Relaxed structures: Rb2AgRhF6

In Rb2AgRhF6, a fraction x of the Rb atoms was replaced by K. Every composition used one cell of 10 atoms with 2 of these sites, and the atoms and the lattice relaxed.

Rb2AgRhF6 (Fm-3m), relaxed in r2SCAN (our DFT code):
{"group": "Fm-3m", "cell": {"a": 8.677}, "sites": [["Ag", "4a", 0, 0, 0], ["F", "24e", 0, 0, 0.2703], ["Rb", "8c", 0.25, 0.25, 0.25], ["Rh", "4b", 0, 0, 0.5]]}

Rb2AgRhF6 (Fm-3m), relaxed in r2SCAN+D3(BJ) (our DFT code):
{"group": "Fm-3m", "cell": {"a": 8.639}, "sites": [["Ag", "4a", 0, 0, 0], ["F", "24e", 0, 0, 0.2696], ["Rb", "8c", 0.25, 0.25, 0.25], ["Rh", "4b", 0, 0, 0.5]]}

Rb2AgRhF6 (Fm-3m), relaxed in OFR2 (VASP):
{"group": "Fm-3m", "cell": {"a": 8.611}, "sites": [["Ag", "4a", 0, 0, 0], ["F", "24e", 0, 0, 0.2687], ["Rb", "8c", 0.25, 0.25, 0.25], ["Rh", "4b", 0, 0, 0.5]]}

Rb2AgRhF6 (Fm-3m), relaxed in WC (SIESTA):
{"group": "Fm-3m", "cell": {"a": 8.669}, "sites": [["Ag", "4a", 0, 0, 0], ["F", "24e", 0, 0, 0.2695], ["Rb", "8c", 0.25, 0.25, 0.25], ["Rh", "4b", 0, 0, 0.5]]}

KRbAgRhF6 (F-43m), unstable to distortion according to a learned potential, relaxed in PBEsol (our DFT code):
{"group": "F-43m", "cell": {"a": 8.604}, "sites": [["Ag", "4a", 0, 0, 0], ["F", "24f", 0, 0, 0.2689], ["K", "4d", 0.25, 0.25, 0.75], ["Rb", "4c", 0.25, 0.25, 0.25], ["Rh", "4b", 0, 0, 0.5]]}

KRbAgRhF6 (F-43m), unstable to distortion according to a learned potential, relaxed in r2SCAN+D3(BJ) (our DFT code):
{"group": "F-43m", "cell": {"a": 8.6}, "sites": [["Ag", "4a", 0, 0, 0], ["F", "24f", 0, 0, 0.269], ["K", "4d", 0.25, 0.25, 0.75], ["Rb", "4c", 0.25, 0.25, 0.25], ["Rh", "4b", 0, 0, 0.5]]}

KRbAgRhF6 (F-43m), unstable to distortion according to a learned potential, relaxed in OFR2 (VASP):
{"group": "F-43m", "cell": {"a": 8.574}, "sites": [["Ag", "4a", 0, 0, 0], ["F", "24f", 0, 0, 0.268], ["K", "4d", 0.25, 0.25, 0.75], ["Rb", "4c", 0.25, 0.25, 0.25], ["Rh", "4b", 0, 0, 0.5]]}

KRbAgRhF6 (F-43m), unstable to distortion according to a learned potential, relaxed in WC (SIESTA):
{"group": "F-43m", "cell": {"a": 8.634}, "sites": [["Ag", "4a", 0, 0, 0], ["F", "24f", 0, 0, 0.2689], ["K", "4d", 0.25, 0.25, 0.75], ["Rb", "4c", 0.25, 0.25, 0.25], ["Rh", "4b", 0, 0, 0.5]]}

K2AgRhF6 (Fm-3m), unstable to distortion according to a learned potential, relaxed in r2SCAN (our DFT code):
{"group": "Fm-3m", "cell": {"a": 8.596}, "sites": [["Ag", "4a", 0, 0, 0], ["F", "24e", 0, 0, 0.2689], ["K", "8c", 0.25, 0.25, 0.25], ["Rh", "4b", 0, 0, 0.5]]}

K2AgRhF6 (Fm-3m), unstable to distortion according to a learned potential, relaxed in PBEsol (our DFT code):
{"group": "Fm-3m", "cell": {"a": 8.567}, "sites": [["Ag", "4a", 0, 0, 0], ["F", "24e", 0, 0, 0.2682], ["K", "8c", 0.25, 0.25, 0.25], ["Rh", "4b", 0, 0, 0.5]]}

K2AgRhF6 (Fm-3m), unstable to distortion according to a learned potential, relaxed in r2SCAN+D3(BJ) (our DFT code):
{"group": "Fm-3m", "cell": {"a": 8.56}, "sites": [["Ag", "4a", 0, 0, 0], ["F", "24e", 0, 0, 0.2683], ["K", "8c", 0.25, 0.25, 0.25], ["Rh", "4b", 0, 0, 0.5]]}

K2AgRhF6 (Fm-3m), unstable to distortion according to a learned potential, relaxed in OFR2 (VASP):
{"group": "Fm-3m", "cell": {"a": 8.535}, "sites": [["Ag", "4a", 0, 0, 0], ["F", "24e", 0, 0, 0.2674], ["K", "8c", 0.25, 0.25, 0.25], ["Rh", "4b", 0, 0, 0.5]]}
